Relaxed structures: Ti4Ge3Si5

One point defect at a time was put into Ti4Ge3Si5: Ti vacancy (site 2 of 3); Ti-on-Ge antisite (site 3 of 3). The perfect cell has 36 atoms. Its lattice was held, and the atoms relaxed.

Ti4Ge3Si5 (C2), relaxed in r2SCAN:
{"group": "C2", "cell": {"a": 4.87, "b": 8.385, "c": 8.616, "beta": 90.03}, "sites": [["Ge", "2a", 0, 0.1639, 0], ["Ge", "2a", 0, 0.8362, 0], ["Ge", "2b", 0, 0.3342, 0.5], ["Si", "2b", 0, 0.663, 0.5], ["Si", "4c", 0.2436, 0.5864, 0.7462], ["Si", "4c", 0.2494, 0.4156, 0.2505], ["Ti", "2a", 0, 0.5008, 0], ["Ti", "2b", 0, 0.9993, 0.5], ["Ti", "4c", 0.2483, 0.7493, 0.2516]]}

Ti4Ge3Si5 (C2), relaxed in PBEsol:
{"group": "C2", "cell": {"a": 4.844, "b": 8.316, "c": 8.592, "beta": 90.01}, "sites": [["Ge", "2a", 0, 0.1648, 0], ["Ge", "2a", 0, 0.8351, 0], ["Ge", "2b", 0, 0.3333, 0.5], ["Si", "2b", 0, 0.6641, 0.5], ["Si", "4c", 0.2442, 0.5852, 0.7465], ["Si", "4c", 0.2498, 0.4168, 0.2505], ["Ti", "2a", 0, 0.5006, 0], ["Ti", "2b", 0, 0.9992, 0.5], ["Ti", "4c", 0.2484, 0.7495, 0.2515]]}

A neutral Ti vacancy (site 2 of 3) in Ti4Ge3Si5 (C2), 36-atom cell, relaxed in r2SCAN:
35
Lattice="0 8.3846 0 -7.3051 -4.1923 -0.0016 2.437 -4.1923 8.6163" pbc="T T T"
Ge -4.866 -1.345 -0.002
Ti -2.437 -0.007 0.027
Ge -4.941 1.432 0.099
Ge -7.238 2.747 0.116
Si -1.239 4.857 2.129
Si -6.079 -3.43 2.159
Ti -3.634 -2.087 2.165
Si -6.116 -0.81 2.182
Si -1.281 -0.683 2.218
Si -3.632 0.689 2.182
Ti -1.22 2.099 2.171
Si -3.691 3.487 2.17
Si -4.94 2.75 4.232
Ge 0.101 5.662 4.163
Ge -4.86 -2.841 4.307
Si -2.433 -1.374 4.315
Ti -4.874 -0.026 4.327
Ti 0 0.035 4.334
Ge -2.436 1.406 4.322
Si 0 2.864 4.305
Ti -2.423 4.208 4.281
Si 1.189 -3.474 6.445
Ti -1.218 -2.087 6.44
Si 1.269 -0.742 6.406
Ti 1.219 2.105 6.438
Si -1.18 3.516 6.426
Ti -3.665 -6.281 6.459
Si -3.626 -3.472 6.466
Si -3.64 -0.748 6.452
Si -1.222 0.706 6.458
Ti -4.862 -4.228 8.592
Ge 2.428 -2.862 8.613
Ge -0.004 -1.382 8.612
Ti -2.436 0.021 8.591
Ge 0.005 1.388 8.604

A neutral Ti vacancy (site 2 of 3) in Ti4Ge3Si5 (C2), 36-atom cell, relaxed in PBEsol:
35
Lattice="0 8.3164 0 -7.2666 -4.1582 -0.0006 2.423 -4.1582 8.5919" pbc="T T T"
Ge -4.843 -1.343 0
Ti -2.424 -0.005 0.03
Ge -4.912 1.423 0.102
Ge -7.203 2.724 0.121
Si -1.237 4.813 2.121
Si -6.051 -3.437 2.153
Ti -3.615 -2.071 2.158
Si -6.082 -0.771 2.175
Si -1.271 -0.673 2.21
Si -3.617 0.677 2.177
Ti -1.214 2.082 2.164
Si -3.663 3.465 2.158
Si -4.908 2.728 4.218
Ge 0.094 5.614 4.152
Ge -4.839 -2.809 4.294
Si -2.422 -1.372 4.306
Ti -4.847 -0.024 4.317
Ti -0.002 0.034 4.321
Ge -2.423 1.4 4.311
Si 0.003 2.828 4.293
Ti -2.413 4.172 4.267
Ti -3.646 -6.229 6.441
Si -3.607 -3.451 6.449
Si 1.184 -3.453 6.427
Ti -1.213 -2.072 6.423
Si -3.627 -0.729 6.44
Si 1.261 -0.724 6.389
Si -1.214 0.69 6.44
Ti 1.212 2.088 6.422
Si -1.178 3.49 6.411
Ti -4.841 -4.191 8.567
Ge 2.417 -2.827 8.59
Ge -0.002 -1.378 8.584
Ti -2.422 0.022 8.568
Ge 0.004 1.385 8.578

A neutral Ti-on-Ge antisite (site 3 of 3) in Ti4Ge3Si5 (C2), 36-atom cell, relaxed in r2SCAN:
36
Lattice="0 8.3846 0 -7.3051 -4.1923 -0.0016 2.437 -4.1923 8.6163" pbc="T T T"
Ti -4.87 -1.526 -0.001
Ge -4.87 1.244 -0.001
Ge -2.421 2.815 0.002
Ti -4.87 4.029 -0.001
Ti -0.051 4.214 0.003
Ge -2.487 5.599 0.037
Si -6.023 -3.411 2.12
Si -3.678 0.621 2.139
Si -6.069 -0.71 2.185
Si -1.234 -0.733 2.203
Ti -6.078 2.136 2.156
Ti -1.192 2.091 2.156
Si -3.66 3.454 2.197
Si -1.202 4.91 2.169
Ti -3.609 -2.088 2.263
Si -4.884 -5.525 4.274
Ti -2.434 -4.16 4.285
Ge -4.879 -2.778 4.34
Ge 0.001 -2.771 4.308
Si -2.419 -1.332 4.34
Ti -4.869 0.033 4.329
Ti 0.001 0.054 4.308
Ge -2.424 1.415 4.274
Si 0.001 2.867 4.308
Si 1.204 -3.474 6.447
Si -3.643 -0.739 6.417
Si 1.236 -0.733 6.413
Ti -3.695 2.104 6.351
Si -1.234 3.482 6.429
Si -3.625 -3.571 6.476
Ti -1.225 -2.056 6.459
Si -1.28 0.781 6.495
Ti 1.194 2.091 6.459
Ge -4.816 -6.978 8.577
Ti 0.053 -4.171 8.612
Ge 2.423 2.815 8.614

A neutral Ti-on-Ge antisite (site 3 of 3) in Ti4Ge3Si5 (C2), 36-atom cell, relaxed in PBEsol:
36
Lattice="0 8.3164 0 -7.2666 -4.1582 -0.0006 2.423 -4.1582 8.5919" pbc="T T T"
Ti -4.844 -1.51 0
Ge -4.844 1.245 0
Ge -2.41 2.784 0
Ti -4.844 4.006 0
Ti -0.046 4.177 0.003
Ge -2.469 5.558 0.036
Ge -0.012 6.942 -0.001
Si -6 -3.403 2.118
Si -3.651 0.623 2.138
Ti -3.594 -2.071 2.248
Si -6.037 -0.697 2.176
Si -1.223 -0.716 2.194
Ti -6.044 2.115 2.151
Ti -1.187 2.074 2.15
Si -3.637 3.432 2.188
Si -1.197 4.856 2.161
Si -4.858 -5.488 4.266
Ti -2.422 -4.124 4.275
Ge -4.855 -2.747 4.325
Ge 0 -2.741 4.296
Si -2.408 -1.33 4.325
Ti -4.844 0.034 4.316
Ti 0 0.052 4.296
Ge -2.411 1.411 4.266
Si 0 2.835 4.296
Ti -3.671 2.087 6.343
Si 1.197 -3.461 6.43
Ti -1.221 -2.044 6.44
Si -3.629 -0.726 6.403
Si 1.223 -0.716 6.398
Ti 1.188 2.074 6.442
Si -1.229 3.462 6.415
Si -3.614 -3.535 6.453
Si -1.266 0.755 6.473
Ge -4.797 -6.916 8.555
Ti 0.047 -4.14 8.589
